Crystal record: TiPt2S2Se4 (P3m1)

The starting structure is that of PtSe2 (P-3m1), with 1/3 of the Se replaced by S and 1/3 of the Pt replaced by Ti in one ordered arrangement.

How was it computed?
We optimised the atoms and lattice with plane-wave PBE+D3(BJ) in VASP, keeping the symmetry. We then ran r2SCAN (GPAW) on the result.

Computing times, on virtual CPUs of a shared server
Method | k-points | One run
PBE+D3(BJ) (VASP) | 10×10×2 | not given
r2SCAN (GPAW) | 10×10×2 | 23 min on 8 CPUs
One run is the wall time to compute the 9-atom cell from scratch, at fixed geometry with those k-points, plus any analysis of its bands, orbitals and charges, which differs between methods.

The density of states is a broadened average over interpolated bands, and can be 20% or more from the value at the Fermi level itself. The formation energy's elemental references include the S8 molecule.

Where are the atoms?
data_TiPt2S2Se4
_symmetry_space_group_name_H-M 'P3m1'
_symmetry_Int_Tables_number 156
_cell_length_a 3.631
_cell_length_b 3.631
_cell_length_c 15.473
_cell_angle_alpha 90
_cell_angle_beta 90
_cell_angle_gamma 120
loop_
_atom_site_label
_atom_site_fract_x
_atom_site_fract_y
_atom_site_fract_z
S1 0.3333 0.6667 0.5762
S2 0.6667 0.3333 0.0873
Ti1 0 0 0.0049
Se1 0.6667 0.3333 0.7404
Se2 0.3333 0.6667 0.9054
Se3 0.6667 0.3333 0.4313
Se4 0.3333 0.6667 0.2564
Pt1 0 0 0.6534
Pt2 0 0 0.3447

What does the calculation predict?
Property | Method and value
Formation energy (eV/atom) | PBE+D3(BJ) gives −0.660
Density of states within 0.4 eV of E_F (states/eV per atom) | PBE+D3(BJ) gives 0.30, r2SCAN gives 0.23

The tight-binding model GFN1-xTB disagrees on the density of states within 0.4 eV of E_F, giving 0.84 states/eV per atom.